Monoclinic In2WO6 from first principles

This crystal was derived from Bi2WO6 (C2/m) by replacing Bi by In.

How was it computed?
The geometry is from PBEsol (VASP, 520 eV cutoff) under symmetry constraints. Single-point runs followed with the hybrid HSE06 (VASP). Values from the machine-learned potential PET-OMat-S follow a separate relaxation.

Computing times, on virtual CPUs of a shared Intel Xeon server
Method | k-points | One run
PBEsol (VASP) | 6×3×6 | 3.3 min on 4 CPUs
r2SCAN (VASP) | 6×3×6 | 4.1 min on 4 CPUs
HSE06 (VASP) | 3×2×3 | 8.9 min on 16 CPUs
PET-OMat-S | n/a | under 1 s on 1 CPU
One run is the wall time to compute the 18-atom cell from scratch, at fixed geometry with those k-points, plus any analysis of its bands, orbitals and charges, which differs between methods.

A machine-learned potential finds that this structure, once disturbed, distorts and gains at least 84 meV per atom. Spin-orbit coupling is left out of the properties listed below, though the crystal holds W.

Where are the atoms?
{"space_group": "C2/m (No. 12)", "abc_angstrom": [15.889, 3.636, 8.156], "angles": [90, 109.24, 90], "sites": [["O", "4i", 0.013, 0, 0.6739], ["O", "4i", 0.2246, 0, 0.3589], ["O", "4i", 0.7684, 0, 0.1402], ["O", "4i", 0.397, 0, 0.0933], ["O", "4i", 0.4104, 0, 0.4606], ["O", "4i", 0.5829, 0, 0.2], ["W", "4i", 0.4962, 0, 0.2883], ["In", "4i", 0.1838, 0, 0.0796], ["In", "4i", 0.1842, 0, 0.5841]]}

What does the calculation predict?
Property | Method and value
Band gap (eV) | PBEsol gives 1.54, HSE06 gives 3.05
Formation energy (eV/atom) | PBEsol gives −1.804
Volume per atom (Å³) | PBEsol gives 12.36, PET-OMat-S gives 13.06
Harmonic-mean electron mass (m_e) | PBEsol gives 0.283

In PBEsol the gap is indirect; the valence edge is mainly O p; the conduction edge is mainly In s and O s.

What is known of its stability?
At 0 K, PET-OMat-S finds it unstable against strain.